Relaxed structures: CaTiO3

In CaTiO3, a fraction x of the Ca atoms was replaced by Sr. Every composition used one cell of 10 atoms with 2 of these sites, and the atoms and the lattice relaxed.

CaTiO3 (Imma), relaxed in mBEEF (VASP):
{"group": "Imma", "cell": {"a": 5.441, "b": 7.649, "c": 5.453}, "sites": [["Ca", "4e", 0, 0.25, 0.5119], ["O", "4e", 0, 0.25, 0.0764], ["O", "8g", 0.25, 0.0412, 0.75], ["Ti", "4a", 0, 0, 0]]}

CaTiO3 (Imma), relaxed in r2SCAN+D3(BJ) (our DFT code):
{"group": "Imma", "cell": {"a": 5.403, "b": 7.574, "c": 5.417}, "sites": [["Ca", "4e", 0, 0.25, 0.5118], ["O", "4e", 0, 0.25, 0.0849], ["O", "8g", 0.25, 0.046, 0.75], ["Ti", "4a", 0, 0, 0]]}

SrCaTi2O6 (Imm2), relaxed in mBEEF (VASP):
{"group": "Imm2", "cell": {"a": 5.487, "b": 7.73, "c": 5.527}, "sites": [["Ca", "2a", 0, 0, 0.5129], ["O", "2a", 0, 0, 0.0623], ["O", "2b", 0, 0.5, 0.9485], ["O", "8e", 0.2454, 0.2197, 0.7378], ["Sr", "2b", 0, 0.5, 0.5023], ["Ti", "4d", 0, 0.2516, 0.0114]]}

SrCaTi2O6 (Imm2), relaxed in r2SCAN+D3(BJ) (our DFT code):
{"group": "Imm2", "cell": {"a": 5.454, "b": 7.669, "c": 5.481}, "sites": [["Ca", "2a", 0, 0, 0.5126], ["O", "2a", 0, 0, 0.0734], ["O", "2b", 0, 0.5, 0.9456], ["O", "8e", 0.243, 0.2158, 0.7391], ["Sr", "2b", 0, 0.5, 0.4995], ["Ti", "4d", 0, 0.2509, 0.0062]]}

SrTiO3 (Imma), relaxed in mBEEF (VASP):
{"group": "Imma", "cell": {"a": 5.539, "b": 7.832, "c": 5.541}, "sites": [["O", "4e", 0, 0.25, 0.0133], ["O", "8g", 0.25, 0.0067, 0.75], ["Sr", "4e", 0, 0.25, 0.5001], ["Ti", "4a", 0, 0, 0]]}

SrTiO3 (Imma), relaxed in r2SCAN+D3(BJ) (our DFT code):
{"group": "Imma", "cell": {"a": 5.505, "b": 7.779, "c": 5.514}, "sites": [["O", "4e", 0, 0.25, 0.0244], ["O", "8g", 0.25, 0.0123, 0.75], ["Sr", "4e", 0, 0.25, 0.5003], ["Ti", "4a", 0, 0, 0]]}
